Relaxed structures: CdMnSeTe

In CdMnSeTe, one Se atom in 8 was replaced by Cl, Sb or Bi. All runs used one cell of 32 atoms, in which the atoms and the lattice relaxed.

CdMnSeTe (Cm), spin-polarized, relaxed in PBEsol:
{"group": "Cm", "cell": {"a": 7.397, "b": 4.348, "c": 7.526, "beta": 109.02}, "sites": [["Cd", "2a", 0.4969, 0, 0.4888], ["Mn", "2a", 0.0056, 0, 0.0155], ["Se", "2a", 0.1192, 0, 0.3627], ["Te", "2a", 0.1284, 0.5, 0.8831]]}

Cl substituting for Se in CdMnSeTe (Cm), 1 in 8, spin-polarized, relaxed in PBEsol:
32
Lattice="-8.7156 0 0 4.3578 4.9426 7.1183 0 9.8763 -7.1121" pbc="T T T"
Mn 0 9.846 -6.986
Mn -4.358 9.894 -7.021
Se -4.358 9.865 -4.556
Se 0 9.843 -4.524
Cd -4.358 4.972 -3.581
Cd 0 5.17 -3.572
Cd -6.52 8.642 -3.65
Cd -2.196 8.642 -3.65
Te -6.562 1.243 -0.818
Te -2.154 1.243 -0.818
Te 0 4.917 -0.81
Te -4.358 4.981 -0.787
Te -2.193 8.632 -0.83
Te 2.193 8.632 -0.83
Te -4.358 12.333 -0.817
Te 0 12.369 -0.846
Mn -6.523 3.716 0.099
Mn -2.193 3.716 0.099
Mn 0 7.411 0.064
Mn -2.162 11.112 0.076
Mn 2.162 11.112 0.076
Mn -4.358 7.44 0.171
Se 0 7.45 2.539
Se -2.153 11.09 2.549
Se 2.153 11.09 2.549
Se -6.522 3.677 2.562
Se -2.194 3.677 2.562
Cl -4.358 7.401 2.585
Cd -4.358 2.458 3.499
Cd 0 2.461 3.457
Cd -2.015 6.092 3.534
Cd 2.015 6.092 3.534

Sb substituting for Se in CdMnSeTe (Cm), 1 in 8, spin-polarized, relaxed in PBEsol:
32
Lattice="-8.7389 0 0 4.3694 5.006 7.0577 0 9.9816 -7.0363" pbc="T T T"
Mn -4.369 9.985 -6.922
Mn 0 9.993 -6.924
Se 0 9.94 -4.458
Se -4.369 10.02 -4.457
Se -6.519 6.29 -4.424
Se -2.22 6.29 -4.424
Cd -6.528 8.778 -3.574
Cd -2.21 8.778 -3.574
Cd 0 12.426 -3.569
Te -6.551 1.219 -0.829
Te -2.188 1.219 -0.829
Te -4.369 4.936 -0.771
Te 0 5.031 -0.794
Te -4.369 12.511 -0.776
Te 0 12.503 -0.767
Te -2.159 8.785 -0.75
Te 2.159 8.785 -0.75
Mn -4.369 7.479 -0.191
Mn -6.594 3.704 0.101
Mn -2.145 3.704 0.101
Mn 0 7.487 0.159
Mn -2.189 11.29 0.175
Mn 2.189 11.29 0.175
Sb -4.369 7.518 2.397
Se -6.588 3.676 2.569
Se -2.151 3.676 2.569
Se 0 7.482 2.605
Cd -4.369 2.544 3.447
Cd -2.187 6.199 3.391
Cd 2.187 6.199 3.391
Cd -4.369 10.051 3.428
Cd 0 9.982 3.466

Bi substituting for Se in CdMnSeTe (Cm), 1 in 8, spin-polarized, relaxed in PBEsol:
32
Lattice="-8.7501 0 0 4.3751 5.0155 7.0638 0 10.0128 -7.051" pbc="T T T"
Mn -4.375 10.008 -6.931
Mn 0 10.015 -6.94
Se 0 9.956 -4.473
Se -4.375 10.058 -4.466
Se -6.513 6.326 -4.437
Se -2.237 6.326 -4.437
Cd -6.532 8.815 -3.583
Cd -2.218 8.815 -3.583
Cd 0 12.439 -3.583
Te -6.558 1.221 -0.813
Te -2.192 1.221 -0.813
Te -4.375 4.939 -0.776
Te 0 5.042 -0.789
Te -2.153 8.818 -0.759
Te 2.153 8.818 -0.759
Te -4.375 12.54 -0.785
Te 0 12.537 -0.78
Mn -4.375 7.501 -0.283
Mn -6.603 3.713 0.101
Mn -2.147 3.713 0.101
Mn 0 7.504 0.153
Mn -2.19 11.324 0.167
Mn 2.19 11.324 0.167
Bi -4.375 7.55 2.383
Se -6.602 3.669 2.571
Se -2.148 3.669 2.571
Se 0 7.508 2.6
Cd -2.147 6.179 3.42
Cd 2.147 6.179 3.42
Cd -4.375 10.15 3.442
Cd -4.375 2.55 3.452
Cd 0 10.009 3.469
